Relaxed structures: SnS2

Films of SnS2 with (110) faces were cut to different thicknesses. Each has the bulk's composition, and bare surfaces. The in-plane lattice was held at the bulk's, and all atoms relaxed.

SnS2 (I-42d), relaxed in PBE (Quantum ESPRESSO):
{"group": "I-42d", "cell": {"a": 6.108, "c": 9.874}, "sites": [["S", "8d", 0.2357, 0.75, 0.125], ["Sn", "4a", 0, 0, 0]]}

The (110) surface of SnS2 (I-42d), 6.5 Å film, relaxed in PBE (Quantum ESPRESSO):
9
Lattice="6.5596 -0.0141 0 -0.8573 6.5034 0 0 0 17.4705" pbc="T T F"
S 0.41 5.089 5.535
S 3.773 2.55 6.688
Sn 5.956 3.583 6.849
Sn 2.712 3.367 8.735
S 3.245 5.738 8.691
S 0.429 2.534 8.779
Sn 2.914 0.122 10.622
S 3.659 2.419 10.782
S 0.708 5.428 11.935

The (110) surface of SnS2 (I-42d), 10.8 Å film, relaxed in PBE (Quantum ESPRESSO):
15
Lattice="6.5596 -0.0141 0 -0.8573 6.5034 0 0 0 21.8046" pbc="T T F"
S 0.349 5.221 5.616
S 3.824 2.508 6.684
Sn 5.963 3.644 6.896
S 0.437 2.442 8.73
Sn 2.739 3.211 8.747
S 3.27 5.59 8.789
S 3.717 2.371 10.822
Sn 2.439 6.482 10.902
S 0.12 5.757 10.982
S 3.43 5.773 13.016
Sn 0.019 0.115 13.058
S 0.486 2.497 13.074
Sn 5.706 3.352 14.908
S -0.002 5.633 15.121
S 4.278 2.213 16.188
